Relaxed structures: Ir2Rh7

Films of Ir2Rh7 with (11-20) faces were cut to different thicknesses. Each has the bulk's composition, and bare surfaces. Indices refer to the conventional cell of the ordered crystal (P-31m). On the cubic axes of the simpler crystal in which Rh and Ir aren't told apart, (11-20) is of the type {211}. The in-plane lattice was held at the bulk's, and all atoms relaxed.

The (11-20) surface of Ir2Rh7 (P-31m), 4.6 Å film, relaxed in r2SCAN:
18
Lattice="6.5902 0 0 0 8.0857 0 0 0 16.8758" pbc="T T F"
Rh 2.218 0 6.79
Rh 2.184 2.698 6.766
Rh 2.184 5.387 6.766
Ir 0.073 1.318 7.342
Rh 0.014 4.043 7.251
Ir 0.073 6.767 7.342
Rh 4.497 0 7.833
Rh 4.46 2.668 7.817
Rh 4.46 5.418 7.817
Rh 2.093 4.043 9.043
Rh 2.13 1.375 9.059
Rh 2.13 6.711 9.059
Ir 6.517 2.725 9.534
Ir 6.517 5.361 9.534
Rh 6.576 0 9.625
Rh 4.406 1.345 10.109
Rh 4.372 4.043 10.085
Rh 4.406 6.741 10.109

The (11-20) surface of Ir2Rh7 (P-31m), 4.6 Å film, relaxed in PBEsol:
18
Lattice="6.5589 0 0 0 8.0462 0 0 0 16.8758" pbc="T T F"
Rh 2.195 0 6.783
Rh 2.161 2.686 6.757
Rh 2.161 5.36 6.757
Ir 0.064 1.316 7.345
Rh 0.007 4.023 7.261
Ir 0.064 6.731 7.345
Rh 4.425 2.658 7.84
Rh 4.425 5.388 7.84
Rh 4.463 0 7.86
Rh 2.134 1.365 9.035
Rh 2.096 4.023 9.016
Rh 2.134 6.681 9.035
Ir 6.495 2.707 9.531
Ir 6.495 5.339 9.531
Rh 6.552 0 9.615
Rh 4.398 1.337 10.119
Rh 4.364 4.023 10.092
Rh 4.398 6.709 10.119

The (11-20) surface of Ir2Rh7 (P-31m), 7.0 Å film, relaxed in r2SCAN:
27
Lattice="6.5902 0 0 0 8.0857 0 0 0 19.1968" pbc="T T F"
Rh 2.109 0 6.666
Rh 2.108 2.703 6.669
Rh 2.108 5.382 6.669
Rh 6.542 4.043 7.324
Ir 6.585 1.336 7.369
Ir 6.585 6.75 7.369
Rh 4.415 0 7.955
Rh 4.405 2.675 7.991
Rh 4.405 5.41 7.991
Rh 2.221 1.35 8.882
Rh 2.208 4.043 8.887
Rh 2.221 6.736 8.882
Rh 0 0 9.598
Ir 0 2.72 9.598
Ir 0 5.365 9.598
Rh 4.37 1.35 10.314
Rh 4.382 4.043 10.31
Rh 4.37 6.736 10.314
Rh 2.175 0 11.242
Rh 2.185 2.675 11.206
Rh 2.185 5.41 11.206
Ir 0.005 1.336 11.828
Ir 0.005 6.75 11.828
Rh 0.048 4.043 11.873
Rh 4.481 0 12.531
Rh 4.482 2.703 12.528
Rh 4.482 5.382 12.528

The (11-20) surface of Ir2Rh7 (P-31m), 7.0 Å film, relaxed in PBEsol:
27
Lattice="6.5589 0 0 0 8.0462 0 0 0 19.1968" pbc="T T F"
Rh 2.106 0 6.674
Rh 2.104 2.689 6.676
Rh 2.104 5.358 6.676
Rh 6.521 4.023 7.333
Ir 6.557 1.332 7.373
Ir 6.557 6.714 7.373
Rh 4.391 0 7.965
Rh 4.381 2.665 7.998
Rh 4.381 5.382 7.998
Rh 2.205 1.343 8.887
Rh 2.194 4.023 8.89
Rh 2.205 6.703 8.887
Rh 0 0 9.598
Ir 0 2.703 9.598
Ir 0 5.343 9.598
Rh 4.354 1.343 10.31
Rh 4.365 4.023 10.306
Rh 4.354 6.703 10.31
Rh 2.167 0 11.232
Rh 2.177 2.665 11.199
Rh 2.177 5.382 11.199
Ir 0.002 1.332 11.824
Ir 0.002 6.714 11.824
Rh 0.038 4.023 11.863
Rh 4.453 0 12.522
Rh 4.455 2.689 12.521
Rh 4.455 5.358 12.521

The (11-20) surface of Ir2Rh7 (P-31m), 9.3 Å film, relaxed in r2SCAN:
36
Lattice="6.5902 0 0 0 8.0857 0 0 0 21.5177" pbc="T T F"
Rh 2.132 0 6.627
Rh 2.124 2.695 6.625
Rh 2.124 5.391 6.625
Rh 6.577 4.043 7.315
Ir 0.013 1.333 7.356
Ir 0.013 6.753 7.356
Rh 4.426 0 7.926
Rh 4.415 2.676 7.966
Rh 4.415 5.41 7.966
Rh 2.208 1.355 8.853
Rh 2.198 4.043 8.861
Rh 2.208 6.731 8.853
Rh 6.563 0 9.641
Ir 6.56 2.706 9.617
Ir 6.56 5.38 9.617
Rh 4.382 1.353 10.362
Rh 4.384 4.043 10.352
Rh 4.382 6.732 10.362
Rh 2.206 0 11.165
Rh 2.209 2.689 11.156
Rh 2.209 5.396 11.156
Ir 0.031 1.337 11.901
Rh 0.027 4.043 11.876
Ir 0.031 6.749 11.901
Rh 4.392 0 12.657
Rh 4.382 2.688 12.665
Rh 4.382 5.397 12.665
Rh 2.175 1.367 13.551
Rh 2.164 4.043 13.591
Rh 2.175 6.719 13.551
Rh 0.013 0 14.203
Ir 6.577 2.71 14.162
Ir 6.577 5.376 14.162
Rh 4.466 1.348 14.892
Rh 4.458 4.043 14.891
Rh 4.466 6.738 14.892

The (11-20) surface of Ir2Rh7 (P-31m), 9.3 Å film, relaxed in PBEsol:
36
Lattice="6.5589 0 0 0 8.0462 0 0 0 21.5177" pbc="T T F"
Rh 2.125 0 6.646
Rh 2.117 2.683 6.645
Rh 2.117 5.363 6.645
Rh 6.549 4.023 7.331
Ir 0.013 1.328 7.367
Ir 0.013 6.718 7.367
Rh 4.399 0 7.95
Rh 4.388 2.666 7.986
Rh 4.388 5.38 7.986
Rh 2.197 1.347 8.865
Rh 2.187 4.023 8.872
Rh 2.197 6.699 8.865
Rh 6.535 0 9.64
Ir 6.532 2.691 9.62
Ir 6.532 5.355 9.62
Rh 4.363 1.346 10.36
Rh 4.364 4.023 10.351
Rh 4.363 6.7 10.36
Rh 2.195 0 11.167
Rh 2.196 2.677 11.158
Rh 2.196 5.369 11.158
Ir 0.027 1.332 11.898
Rh 0.023 4.023 11.878
Ir 0.027 6.714 11.898
Rh 4.372 0 12.646
Rh 4.362 2.676 12.652
Rh 4.362 5.37 12.652
Rh 2.171 1.357 13.532
Rh 2.171 6.689 13.532
Rh 2.16 4.023 13.567
Rh 0.01 0 14.187
Ir 6.546 2.695 14.15
Ir 6.546 5.351 14.15
Rh 4.442 1.34 14.873
Rh 4.434 4.023 14.872
Rh 4.442 6.706 14.873
